Relaxed structures: CuInO2

Biaxial strain was applied to CuInO2 in the (11-20) plane. Positive strain is tensile. The atoms and the rest of the lattice relaxed, so that the only stress is the imposed one.

CuInO2 (R-3m), +0.75% biaxial strain in the (11-20) plane, relaxed in PBEsol:
{"group": "C2/m", "cell": {"a": 5.774, "b": 3.283, "c": 6.107, "beta": 108.37}, "sites": [["Cu", "2a", 0, 0, 0], ["In", "2d", 0, 0.5, 0.5], ["O", "4i", 0.1059, 0, 0.3154]]}

CuInO2 (R-3m), +1.5% biaxial strain in the (11-20) plane, relaxed in PBEsol:
{"group": "C2/m", "cell": {"a": 5.817, "b": 3.26, "c": 6.153, "beta": 108.37}, "sites": [["Cu", "2a", 0, 0, 0], ["In", "2d", 0, 0.5, 0.5], ["O", "4i", 0.1064, 0, 0.3147]]}

CuInO2 (R-3m), +2.25% biaxial strain in the (11-20) plane, relaxed in PBEsol:
{"group": "C2/m", "cell": {"a": 5.86, "b": 3.237, "c": 6.198, "beta": 108.37}, "sites": [["Cu", "2a", 0, 0, 0], ["In", "2d", 0, 0.5, 0.5], ["O", "4i", 0.1066, 0, 0.314]]}

CuInO2 (R-3m), +2.25% biaxial strain in the (11-20) plane, other dimensions held, relaxed in PBEsol:
{"group": "C2/m", "cell": {"a": 5.86, "b": 3.309, "c": 6.198, "beta": 108.37}, "sites": [["Cu", "2a", 0, 0, 0], ["In", "2d", 0, 0.5, 0.5], ["O", "4i", 0.1057, 0, 0.3151]]}
